Relaxed structures: In6GaAsP2Sb4

In In6GaAsP2Sb4, every Ga atom was replaced by B or Al. Each began in the structure of In6GaAsP2Sb4, and the atoms and the lattice relaxed within its symmetry.

In6GaAsP2Sb4 (Cm), relaxed in SOGGA (VASP):
{"group": "Cm", "cell": {"a": 19.035, "b": 4.379, "c": 10.668, "beta": 111.77}, "sites": [["As", "2a", 0.3498, 0.5, 0.8288], ["Ga", "2a", 0.2934, 0, 0.8714], ["In", "2a", 0.0636, 0.5, 0.6946], ["In", "2a", 0.1491, 0, 0.4262], ["In", "2a", 0.2217, 0.5, 0.1148], ["In", "2a", 0.3653, 0.5, 0.5909], ["In", "2a", 0.4145, 0, 0.2966], ["In", "2a", 0.4903, 0.5, 0.002], ["P", "2a", 0.2885, 0, 0.0909], ["P", "2a", 0.4244, 0, 0.5434], ["Sb", "2a", 0.0671, 0.5, 0.9575], ["Sb", "2a", 0.1526, 0, 0.6886], ["Sb", "2a", 0.2244, 0.5, 0.3788], ["Sb", "2a", 0.4955, 0.5, 0.2654]]}

In6BAsP2Sb4 (Cm), unstable to distortion according to a learned potential, relaxed in PBEsol (VASP):
{"group": "Cm", "cell": {"a": 18.778, "b": 4.294, "c": 10.45, "beta": 111.88}, "sites": [["As", "2a", 0.3358, 0.5, 0.839], ["B", "2a", 0.289, 0, 0.8737], ["In", "2a", 0.0695, 0.5, 0.695], ["In", "2a", 0.1573, 0, 0.4302], ["In", "2a", 0.2189, 0.5, 0.0949], ["In", "2a", 0.3672, 0.5, 0.608], ["In", "2a", 0.409, 0, 0.2899], ["In", "2a", 0.4812, 0.5, 0.0042], ["P", "2a", 0.2862, 0, 0.0595], ["P", "2a", 0.4265, 0, 0.548], ["Sb", "2a", 0.0604, 0.5, 0.9535], ["Sb", "2a", 0.1678, 0, 0.7036], ["Sb", "2a", 0.2321, 0.5, 0.3715], ["Sb", "2a", 0.4992, 0.5, 0.2789]]}

In6BAsP2Sb4 (Cm), unstable to distortion according to a learned potential, relaxed in SOGGA (VASP):
{"group": "Cm", "cell": {"a": 18.688, "b": 4.267, "c": 10.4, "beta": 111.81}, "sites": [["As", "2a", 0.3355, 0.5, 0.8397], ["B", "2a", 0.2898, 0, 0.8732], ["In", "2a", 0.0693, 0.5, 0.6932], ["In", "2a", 0.1581, 0, 0.4301], ["In", "2a", 0.2183, 0.5, 0.0926], ["In", "2a", 0.3676, 0.5, 0.6099], ["In", "2a", 0.4076, 0, 0.2897], ["In", "2a", 0.4808, 0.5, 0.0062], ["P", "2a", 0.2861, 0, 0.059], ["P", "2a", 0.4262, 0, 0.5481], ["Sb", "2a", 0.0597, 0.5, 0.9522], ["Sb", "2a", 0.1684, 0, 0.7038], ["Sb", "2a", 0.2333, 0.5, 0.3707], ["Sb", "2a", 0.4995, 0.5, 0.2816]]}

In6AlAsP2Sb4 (Cm), relaxed in PBEsol (VASP):
{"group": "Cm", "cell": {"a": 19.109, "b": 4.397, "c": 10.713, "beta": 111.72}, "sites": [["Al", "2a", 0.294, 0, 0.872], ["As", "2a", 0.3494, 0.5, 0.8283], ["In", "2a", 0.0637, 0.5, 0.695], ["In", "2a", 0.1485, 0, 0.4263], ["In", "2a", 0.2218, 0.5, 0.1161], ["In", "2a", 0.3648, 0.5, 0.5898], ["In", "2a", 0.4152, 0, 0.2968], ["In", "2a", 0.4903, 0.5, 0.0009], ["P", "2a", 0.289, 0, 0.0916], ["P", "2a", 0.4246, 0, 0.5434], ["Sb", "2a", 0.0673, 0.5, 0.9577], ["Sb", "2a", 0.1522, 0, 0.6885], ["Sb", "2a", 0.2237, 0.5, 0.3793], ["Sb", "2a", 0.4954, 0.5, 0.2641]]}

In6AlAsP2Sb4 (Cm), relaxed in SOGGA (VASP):
{"group": "Cm", "cell": {"a": 19.024, "b": 4.381, "c": 10.668, "beta": 111.69}, "sites": [["Al", "2a", 0.2943, 0, 0.8722], ["As", "2a", 0.3493, 0.5, 0.8283], ["In", "2a", 0.0635, 0.5, 0.6942], ["In", "2a", 0.1488, 0, 0.4263], ["In", "2a", 0.2218, 0.5, 0.115], ["In", "2a", 0.3649, 0.5, 0.5902], ["In", "2a", 0.4147, 0, 0.2972], ["In", "2a", 0.4902, 0.5, 0.0015], ["P", "2a", 0.289, 0, 0.0917], ["P", "2a", 0.4244, 0, 0.5437], ["Sb", "2a", 0.0672, 0.5, 0.9573], ["Sb", "2a", 0.1524, 0, 0.6888], ["Sb", "2a", 0.224, 0.5, 0.3787], ["Sb", "2a", 0.4954, 0.5, 0.2649]]}
